VCrSi2 (P21)

This crystal was built from MoCrSi2 (P21; itself made from CrSi by substitution) by replacing Mo by V.

Structure relaxed by PBEsol in the program VASP. Also run on that structure: r2SCAN (GPAW). Relaxed separately: the machine-learned potential PET-OMat-S and RPBE (Quantum ESPRESSO).

Computing times, on virtual CPUs of a shared server
Method | k-points | One run
PBEsol (VASP) | 8×8×8 | not given
RPBE (Quantum ESPRESSO) | 8×8×8 | 1.9 min on 8 CPUs
r2SCAN (GPAW) | 8×8×8 | not given
PET-OMat-S | n/a | under 1 s on 1 CPU
One run is the wall time to compute the 8-atom cell from scratch, at fixed geometry with those k-points, plus any analysis of its bands, orbitals and charges, which differs between methods.

The density of states is a broadened average over interpolated bands, and can be 20% or more from the value at the Fermi level itself. The properties listed below are for a state with no moment on Cr.

The crystal is monoclinic (P21). Its primitive cell in fractional coordinates:
a, b, c = 4.614, 4.626, 4.622 Å; α, β, γ = 90°, 89.19°, 90°
Si 0.1049 0.848 0.6521
Si 0.4082 0.6508 0.1561
Si 0.8951 0.348 0.3479
Si 0.5918 0.1508 0.8439
Cr 0.3817 0.1381 0.3597
Cr 0.6183 0.6381 0.6403
V 0.105 0.3632 0.86
V 0.895 0.8632 0.14

Property | Method and value
Formation energy (eV/atom) | PBEsol gives −0.446, PET-OMat-S gives −0.358, RPBE gives −0.341
Volume per atom (Å³) | PBEsol gives 12.33, PET-OMat-S gives 12.72, RPBE gives 12.86
Bulk modulus (GPa) | PET-OMat-S gives 175
Density of states at E_F (states/eV per atom) | PBEsol gives 0.76, r2SCAN gives 0.67, RPBE gives 0.79
Shear modulus (GPa) | PET-OMat-S gives 96
Highest phonon at Γ (cm⁻¹) | PET-OMat-S gives 464

It has no band gap in PBEsol, and the states at the Fermi level are mainly Cr d and V d. Local-orbital vdW-DF in the program SIESTA disagrees on the formation energy, giving −0.174 eV/atom.

At 0 K, local-orbital vdW-DF in the program SIESTA finds no imaginary vibration at the zone centre.